Computed properties of In3Ga2AlP6 (C2)

In3Ga2AlP6 was derived from In3Ga2AlAs6 (C2; itself made from InGaAs2 by substitution) by replacing As by P.

How was it computed?
The DFT code relaxed the cell in PBEsol, with the DFT code's soft PAW datasets, plane waves to 420 eV, Gaussian smearing of 0.02 eV. That geometry also served for the hybrid HSEsol. A copy was also relaxed with the machine-learned potential PET-OMat-S.

Computing times, on virtual CPUs of a shared Intel Xeon (Granite Rapids) server
Method | k-points | One run
PBEsol | 5×5×4 | 3.3 min on 1 CPU
r2SCAN+D3(BJ) | 5×5×4 | 2.1 min on 1 CPU
HSEsol | 3×3×2 | 7.4 min on 1 CPU
PET-OMat-S | n/a | under 1 s on 1 CPU
One run is the wall time to compute the 12-atom cell from scratch, at fixed geometry with those k-points, plus any analysis of its bands, orbitals and charges, which differs between methods.

The formation energy's elemental references include orthorhombic P.

Where are the atoms?
The crystal is monoclinic (C2). Its primitive cell in fractional coordinates:
a, b, c = 6.948, 6.948, 8.015 Å; α, β, γ = 107.09°, 107.09°, 47.97°
Al 0.4999 0.5001 0
Ga 0.167 0.1669 0.3341
Ga 0.8331 0.833 0.6659
P 0.0764 0.5762 0.4235
P 0.7578 0.2569 0.2431
P 0.7431 0.2422 0.7569
P 0.4238 0.9236 0.5765
P 0.4091 0.9103 0.0909
P 0.0897 0.5909 0.9091
In 0.8331 0.8335 0.1666
In 0.5004 0.4996 0.5
In 0.1665 0.1669 0.8334

What does the calculation predict?
Band gap (eV): PBEsol gives 1.17, HSEsol gives 2.00
Formation energy (eV/atom): PBEsol gives −0.318, PET-OMat-S gives −0.342
Volume per atom (Å³): PBEsol gives 22.68, PET-OMat-S gives 23.51
Bulk modulus (GPa): PET-OMat-S gives 68

In PBEsol the gap is direct; the valence edge is mainly P p; the conduction edge is mainly P s and Ga s.

What is known of its stability?
At 0 K, PBEsol finds no imaginary vibration at the zone centre.